Crystal record: YNbP2 (R-3m)

YNbP2 was derived from YHfP2 (R-3m) by replacing Hf by Nb.

Structure relaxed by r2SCAN in our DFT code. Relaxed separately: the hybrid HSE06 (our DFT code).

Computing times, on virtual CPUs of a shared AMD EPYC server
Method | k-points | One run
r2SCAN (our DFT code) | 11×11×11 | 38 s on 1 CPU
r2SCAN+SOC (our DFT code) | 11×11×11 | 57 s on 1 CPU
rMS-RPBEl (VASP) | 11×11×11 | not given
HSE06 (our DFT code) | 9×9×9 | 29 s on 4 CPUs
PBEsol+DMFT (w2dynamics) | 12×12×12 | not given
One run is the wall time to compute the 4-atom cell from scratch, at fixed geometry with those k-points, plus any analysis of its bands, orbitals and charges, which differs between methods. DMFT's k-points and times are for primitive cells, which can have fewer atoms, and one run covers its bands and all the iterations of its loop.

A machine-learned potential finds that this structure, once disturbed, distorts and gains at least 21 meV per atom. The formation energy's elemental references include orthorhombic P. The plasma energy is the unscreened one, from the bands' slopes on the Fermi surface, which was sampled on a fine grid of its own, and not on the k-mesh. It is not the plasmon's energy, which is shifted by transitions between bands. Among metals that have been measured, Drude fits to optical data mostly come within 10% of such values for simple and noble metals. They are up to about 40% lower for transition metals and their compounds, and lower still for strongly correlated ones. The mean over directions is a root mean square. The product ρλ of resistivity and mean free path follows from the Fermi surface alone, which was sampled on a fine grid of its own, and not on the k-mesh. It assumes one mean free path λ for all electrons, and gives neither ρ nor λ by itself. The smaller it is, the less resistivity a thin film's or wire's surfaces add. As a guide to real films it is rough: among metals that have been measured, fits to resistivity against thickness match it for some, and are larger for most, at times tenfold. The mean over directions is a harmonic one, and can be far from the value in any one direction: here the values in the basal plane and along c differ by a factor of up to 1.5. HSE06 tends to make a metal's bands too wide and its moments too large, so a GGA is often nearer to measurement.

The crystal is trigonal, R-3m (No. 166, hexagonal axes), with a = 3.751 Å, c = 18.687 Å. Its sites are P 6c (0, 0, 0.2416); Y 3a (0, 0, 0); Nb 3b (0, 0, 1/2).

At 0 K, PBEsol in our DFT code finds no imaginary vibration at the zone centre, though the machine-learned potential PET-MAD-S 1.6 finds it unstable, with imaginary vibration in a supercell of 32 atoms (down to 121i cm⁻¹).

Property | r2SCAN | HSE06
Formation energy (eV/atom) | −1.295 | −1.283
Volume per atom (Å³) | 18.97 | 18.62
Drude plasma energy (mean over directions), in eV | 3.50 | n/a
Resistivity times mean free path, ρλ (mean over directions), in 10⁻¹⁶ Ω m² | 20.0 | n/a

It has no band gap in r2SCAN, and the states at the Fermi level are mainly Nb d. It has none in HSE06 either. Dynamical mean-field theory (PBEsol+DMFT in w2dynamics; U = 3 eV and J = 0.48 eV on Nb d; a static U of 2 eV on P p) describes the paramagnet at 600 K. Such results depend on U and J, and some true Mott insulators stay metals. The paramagnet is a Fermi liquid. It has a mass enhancement of 1.1 and no large unscreened d moment.